Relaxed structures: Ba8Pt3Pd2

Films of Ba8Pt3Pd2 with (110) faces were cut to different thicknesses. Each has the bulk's composition, and bare surfaces. Indices refer to the conventional cell of the ordered crystal (C2/m). The in-plane lattice was held at the bulk's, and all atoms relaxed.

The (110) surface of Ba8Pt3Pd2 (C2/m), 7.6 Å film, relaxed in r2SCAN:
13
Lattice="7.7492 0.0022 0 -0.0044 8.7437 0 0 0 18.8779" pbc="T T F"
Ba 5.177 1.092 6.595
Ba 6.385 5.36 6.724
Pt 4.001 3.629 7.61
Pd 7.5 8.128 7.575
Ba 1.315 2.142 8.456
Ba 2.515 6.353 8.459
Pt 0.001 4.896 9.439
Ba 5.237 3.442 10.419
Ba 6.437 7.653 10.422
Pd 0.252 1.667 11.303
Pt 3.751 6.165 11.267
Ba 1.367 4.435 12.154
Ba 2.575 8.702 12.282

The (110) surface of Ba8Pt3Pd2 (C2/m), 7.6 Å film, relaxed in PBEsol:
13
Lattice="7.6202 0 0 -0.0068 8.5116 0 0 0 18.8779" pbc="T T F"
Ba 5.099 0.994 6.68
Ba 6.307 5.161 6.744
Pt 3.934 3.512 7.614
Pd 7.394 7.831 7.659
Ba 1.287 2.083 8.434
Ba 2.507 6.194 8.487
Pt 0 4.766 9.439
Ba 5.113 3.339 10.391
Ba 6.333 7.45 10.444
Pd 0.226 1.701 11.219
Pt 3.686 6.02 11.264
Ba 1.313 4.371 12.134
Ba 2.528 0.027 12.198

The (110) surface of Ba8Pt3Pd2 (C2/m), 15.3 Å film, relaxed in r2SCAN:
26
Lattice="7.7492 0.0022 0 -0.0044 8.7437 0 0 0 26.5213" pbc="T T F"
Ba 5.144 1.105 6.484
Ba 6.4 5.385 6.63
Pd 7.528 8.196 7.441
Pt 3.968 3.654 7.51
Ba 1.294 2.153 8.451
Ba 2.516 6.349 8.45
Pt 7.737 4.901 9.33
Ba 5.21 3.448 10.308
Ba 6.46 7.673 10.281
Pt 3.847 6.141 11.323
Pd 0.069 1.686 11.363
Ba 1.284 4.48 12.216
Ba 2.603 0.024 12.376
Ba 5.155 5.923 14.145
Ba 6.474 1.467 14.305
Pd 7.689 4.261 15.158
Pt 3.906 8.549 15.199
Ba 2.548 2.499 16.213
Ba 1.293 7.018 16.241
Pt 0.021 1.046 17.191
Ba 6.464 3.794 18.07
Ba 5.237 8.342 18.071
Pt 3.79 2.294 19.011
Pd 0.225 6.495 19.081
Ba 1.357 0.562 19.891
Ba 2.614 4.842 20.038

The (110) surface of Ba8Pt3Pd2 (C2/m), 15.3 Å film, relaxed in PBEsol:
26
Lattice="7.6202 0 0 -0.0068 8.5116 0 0 0 26.5213" pbc="T T F"
Ba 5.079 1.011 6.641
Ba 6.317 5.18 6.747
Pt 3.903 3.527 7.599
Pd 7.422 7.9 7.583
Ba 1.282 2.07 8.517
Ba 2.495 6.177 8.547
Pt 7.612 4.735 9.427
Ba 5.09 3.326 10.369
Ba 6.364 7.45 10.373
Pd 0.065 1.694 11.353
Pt 3.783 5.978 11.37
Ba 1.254 4.386 12.265
Ba 2.563 0.057 12.379
Ba 5.064 5.73 14.142
Ba 6.373 1.401 14.256
Pd 7.562 4.093 15.169
Pt 3.838 8.32 15.151
Ba 1.256 6.848 16.148
Ba 2.537 2.461 16.152
Pt 0.015 1.052 17.094
Ba 6.345 3.717 18.004
Ba 5.125 8.121 17.974
Pt 3.724 2.26 18.923
Pd 0.198 6.398 18.938
Ba 1.309 0.607 19.774
Ba 2.548 4.776 19.88

The (110) surface of Ba8Pt3Pd2 (C2/m), 22.9 Å film, relaxed in r2SCAN:
39
Lattice="7.7492 0.0022 0 -0.0044 8.7437 0 0 0 34.1646" pbc="T T F"
Ba 5.152 1.141 6.402
Ba 6.405 5.423 6.548
Pt 3.978 3.688 7.432
Pd 7.533 8.231 7.36
Ba 1.299 2.189 8.368
Ba 2.525 6.385 8.371
Pt 7.743 4.938 9.245
Ba 5.218 3.478 10.227
Ba 6.466 7.707 10.202
Pt 3.856 6.174 11.243
Pd 0.071 1.72 11.278
Ba 1.299 4.508 12.134
Ba 2.597 0.054 12.293
Ba 5.157 5.95 14.06
Ba 6.482 1.494 14.225
Pd 7.722 4.306 15.071
Pt 3.879 8.576 15.12
Ba 2.542 2.5 16.183
Ba 1.286 7.035 16.203
Pt 0.007 1.049 17.082
Ba 6.474 3.808 17.962
Ba 5.218 8.343 17.981
Pt 3.88 2.267 19.045
Pd 0.037 6.537 19.094
Ba 1.282 0.606 19.94
Ba 2.602 4.893 20.104
Ba 5.167 2.046 21.871
Ba 6.46 6.335 22.031
Pd 7.693 0.379 22.887
Pt 3.903 4.67 22.922
Ba 2.541 7.365 23.938
Ba 1.293 3.136 23.963
Pt 0.016 5.906 24.92
Ba 5.234 4.459 25.793
Ba 6.46 8.655 25.796
Pt 3.781 7.156 26.733
Pd 0.226 2.613 26.805
Ba 1.355 5.421 27.616
Ba 2.611 0.959 27.763

The (110) surface of Ba8Pt3Pd2 (C2/m), 22.9 Å film, relaxed in PBEsol:
39
Lattice="7.6202 0 0 -0.0068 8.5116 0 0 0 34.1646" pbc="T T F"
Ba 5.085 1.022 6.64
Ba 6.323 5.191 6.743
Pt 3.911 3.538 7.602
Pd 7.428 7.908 7.586
Ba 1.286 2.083 8.519
Ba 2.505 6.19 8.547
Pt -0.002 4.754 9.42
Ba 5.102 3.338 10.37
Ba 6.37 7.467 10.376
Pd 0.069 1.711 11.355
Pt 3.793 5.994 11.37
Ba 1.272 4.399 12.256
Ba 2.561 0.072 12.373
Ba 5.068 5.745 14.139
Ba 6.382 1.414 14.265
Pd 7.594 4.132 15.146
Pt 3.814 8.337 15.146
Ba 2.521 2.445 16.198
Ba 1.262 6.843 16.192
Pt 0.007 1.021 17.082
Ba 6.365 3.71 17.972
Ba 5.106 8.108 17.966
Pt 3.813 2.216 19.018
Pd 0.032 6.422 19.018
Ba 1.251 0.628 19.9
Ba 2.559 4.808 20.025
Ba 5.073 1.969 21.792
Ba 6.355 6.154 21.908
Pd 7.565 0.331 22.81
Pt 3.834 4.559 22.795
Ba 1.257 3.086 23.789
Ba 2.525 7.215 23.795
Pt 0.009 5.799 24.744
Ba 5.122 4.363 25.617
Ba 6.341 8.471 25.646
Pd 0.199 2.645 26.578
Pt 3.716 7.015 26.563
Ba 1.304 5.362 27.421
Ba 2.549 1.02 27.524
